Relaxed structures: Ta5W4

In Ta5W4, every W atom was replaced by Cr or Nb. Each began in the structure of Ta5W4, and the atoms and the lattice relaxed within its symmetry.

Ta5W4 (I4/mmm), relaxed in PBEsol (GPAW):
{"group": "I4/mmm", "cell": {"a": 9.678, "c": 3.208}, "sites": [["Ta", "2a", 0, 0, 0], ["Ta", "8i", 0, 0.3277, 0], ["W", "8h", 0.1689, 0.1689, 0.5]]}

Ta5Cr4 (I4/mmm), relaxed in PBEsol (GPAW):
{"group": "I4/mmm", "cell": {"a": 9.313, "c": 3.077}, "sites": [["Cr", "8h", 0.1708, 0.1708, 0.5], ["Ta", "2a", 0, 0, 0], ["Ta", "8i", 0, 0.32, 0]]}

Ta5Nb4 (I4/mmm), relaxed in PBEsol (GPAW):
{"group": "I4/mmm", "cell": {"a": 9.838, "c": 3.272}, "sites": [["Nb", "8h", 0.1679, 0.1679, 0.5], ["Ta", "2a", 0, 0, 0], ["Ta", "8i", 0, 0.3324, 0]]}

Ta5Cr4 (I4/mmm), held on the lattice of Ta5W4, relaxed in r2SCAN (VASP):
{"group": "I4/mmm", "cell": {"a": 9.74, "c": 3.233}, "sites": [["Cr", "8h", 0.1708, 0.1708, 0.5], ["Ta", "2a", 0, 0, 0], ["Ta", "8i", 0, 0.3164, 0]]}

Ta5Cr4 (I4/mmm), held on the lattice of Ta5W4, relaxed in PBEsol (GPAW):
{"group": "I4/mmm", "cell": {"a": 9.678, "c": 3.208}, "sites": [["Cr", "8h", 0.1703, 0.1703, 0.5], ["Ta", "2a", 0, 0, 0], ["Ta", "8i", 0, 0.3187, 0]]}
